NaAsH6 (Fm-3m)

This crystal was derived from NaAsF6 (Fm-3m) by replacing F by H.

How was it computed?
Structure relaxed by PBEsol in the program VASP. Also run on that structure: the hybrid HSE06@PBE (GPAW) and r2SCAN (GPAW). Relaxed separately: the machine-learned potential SevenNet-l3i5.

Computing times, on virtual CPUs of a shared server
Method | k-points | One run
PBEsol (VASP) | 5×5×5 | not given
r2SCAN (GPAW) | 5×5×5 | 99 s on 2 CPUs
HSE06@PBE (GPAW) | 3×3×3 | 42 s on 1 CPU
SevenNet-l3i5 | n/a | under 1 s on 1 CPU
One run is the wall time to compute the 8-atom cell from scratch, at fixed geometry with those k-points, plus any analysis of its bands, orbitals and charges, which differs between methods.

A machine-learned potential finds that this structure, once disturbed, distorts and gains at least 18 meV per atom.

Where are the atoms?
Cubic, Fm-3m (No. 225), with a = 7.739 Å
H 24e (0, 0, 0.209)
Na 4b (0, 0, 1/2)
As 4a (0, 0, 0)

Na has 6 H at 2.25 Å; As has 6 H at 1.62 Å.

What does the calculation predict?
Property | Method and value
Band gap (eV) | PBEsol gives 0.18, HSE06@PBE gives 1.22, r2SCAN gives 0.68
Formation energy (eV/atom) | PBEsol gives 0.305, SevenNet-l3i5 gives 0.335
Volume per atom (Å³) | PBEsol gives 14.49, SevenNet-l3i5 gives 14.21
Bulk modulus (GPa) | PBEsol gives 13, SevenNet-l3i5 gives 21
Harmonic-mean electron mass (m_e) | r2SCAN gives 0.467
Harmonic-mean hole mass (m_e) | r2SCAN gives 1.43
Shear modulus (GPa) | PBEsol gives 4, SevenNet-l3i5 gives 12
Highest TO phonon at Γ (cm⁻¹) | PBEsol gives 1958, SevenNet-l3i5 gives 2097

What is known of its stability?
At 0 K, PBEsol finds it unstable, with imaginary vibration at the zone centre (down to 149i cm⁻¹). In PBEsol it is unstable against its elements.